Crystal record: LuFClI (R3m)

LuFClI was modelled from LaFClI (R3m) by replacing La by Lu.

How was it computed?
Our DFT code relaxed the cell in rVV10, with our DFT code's soft PAW datasets, plane waves to 420 eV, Gaussian smearing of 0.02 eV. That geometry also served for rVV10+SOC (VASP). A copy was also relaxed with the hybrid HSE06+D3(BJ) (our DFT code).

Computing times, on virtual CPUs of a shared Intel Xeon server
Method | k-points | One run
rVV10 (our DFT code) | 8×8×8 | 70 s on 1 CPU
rVV10+SOC (VASP) | 8×8×8 | not given
r2SCAN+D3(BJ) (our DFT code) | 8×8×8 | 82 s on 1 CPU
HISS (our DFT code) | 5×5×5 | 2 min on 1 CPU
HSE06+D3(BJ) (our DFT code) | 4×4×4 | 1.9 min on 1 CPU
One run is the wall time to compute the 4-atom cell from scratch, at fixed geometry with those k-points, plus any analysis of its bands, orbitals and charges, which differs between methods. Semilocal runs correct the energies, forces and stresses of HSE06+D3(BJ) (our DFT code) for a coarse k-mesh, and a single run's time leaves them out.

The formation energy's elemental references include the I2 molecule. HSE06+D3(BJ) (our DFT code): In tests on layered crystals, this functional made a layer's own lattice about 1% too small, and put the layers about 3% too close. The HSE06+D3(BJ) k-mesh is coarse, which can put its gap about 0.05 eV off. The geometry comes from the rVV10 functional, which tends to make lattice constants too large, by up to about 3%.

Where are the atoms?
The crystal is trigonal (R3m). Its primitive cell in POSCAR format:
LuFClI
1.0
-1.9858 -3.4395 0
3.9716 0 0
0 2.293 7.0297
F Cl I Lu
1 1 1 1
Direct
0.6681 0.334 0.0021
0.4935 0.7467 0.2402
0.1248 0.5624 0.6871
0.9997 0.9999 0.9996

What is known of its stability?
At 0 K, rVV10 finds no imaginary vibration at the zone centre.

What does the calculation predict?
Property | Method and value
Band gap (eV) | rVV10 gives 2.78, HSE06+D3(BJ) gives 3.95, rVV10+SOC gives 2.39
Formation energy (eV/atom) | rVV10 gives −2.717, HSE06+D3(BJ) gives −2.850
Volume per atom (Å³) | rVV10 gives 24.01, HSE06+D3(BJ) gives 22.95
Bulk modulus (GPa) | rVV10 gives 35, HSE06+D3(BJ) gives 37
Harmonic-mean electron mass (m_e) | rVV10 gives 0.705, HSE06+D3(BJ) gives 0.654
Shear modulus (GPa) | rVV10 gives 16, HSE06+D3(BJ) gives 18

In rVV10 the gap is nearly direct; the valence edge is mainly I p; the conduction edge is mainly Lu d.